Orthorhombic PbHg4S4Te from first principles

PbHg4S4Te was built from PbCd4S4Te (Imm2; itself made from Cd5S4Te by substitution) by replacing Cd by Hg.

Structure relaxed by r2SCAN in the program VASP. Also run on that structure: the hybrid HSE06 (VASP). Relaxed separately: PBEsol (VASP).

Computing times, on virtual CPUs of a shared Intel Xeon server
Method | k-points | One run
r2SCAN (VASP) | 5×5×5 | 4.5 min on 6 CPUs
PBEsol (VASP) | 5×5×5 | 3.4 min on 1 CPU
r2SCAN+rVV10 (VASP) | 5×5×5 | 11 min on 2 CPUs
CAM-B3LYP (VASP) | 3×3×3 | 3.9 min on 16 CPUs
HSE06 (VASP) | 3×3×3 | 5.3 min on 16 CPUs
One run is the wall time to compute the 10-atom cell from scratch, at fixed geometry with those k-points, plus any analysis of its bands, orbitals and charges, which differs between methods.

A machine-learned potential finds that this structure, once disturbed, distorts and gains at least 29 meV per atom. Spin-orbit coupling is left out of the properties listed below, though the crystal holds Hg, Pb and Te. The formation energy's elemental references include the S8 molecule.

data_PbHg4S4Te
_symmetry_space_group_name_H-M 'Imm2'
_symmetry_Int_Tables_number 44
_cell_length_a 4.321
_cell_length_b 4.414
_cell_length_c 31.074
_cell_angle_alpha 90
_cell_angle_beta 90
_cell_angle_gamma 90
loop_
_atom_site_label
_atom_site_fract_x
_atom_site_fract_y
_atom_site_fract_z
S1 0 0.5 0.1318
S2 0.5 0 0.0426
S3 0.5 0 0.4533
S4 0 0.5 0.3638
Hg1 0 0 0.8175
Hg2 0 0 0.5862
Hg3 0 0 0.9969
Hg4 0 0 0.4076
Te1 0.5 0 0.2612
Pb1 0 0 0.189

At 0 K, the machine-learned potential PET-OMAD-S finds a vibration that is very soft or unstable.

Property | r2SCAN | HSE06 | PBEsol
Band gap (eV) | 0.34 | 0.72 | 0.13
Formation energy (eV/atom) | −0.190 | n/a | −0.141
Volume per atom (Å³) | 29.63 | n/a | 28.85
Harmonic-mean electron mass (m_e) | 0.139 | n/a | n/a

In r2SCAN the valence edge is mainly Te p and S p. CAM-B3LYP typically makes a semiconductor's gap 2.5 eV too wide. The hybrid CAM-B3LYP in the program VASP disagrees on the band gap, giving 3.67 eV. HLE16 in the program VASP disagrees on the harmonic-mean electron mass, giving 0.238 m_e.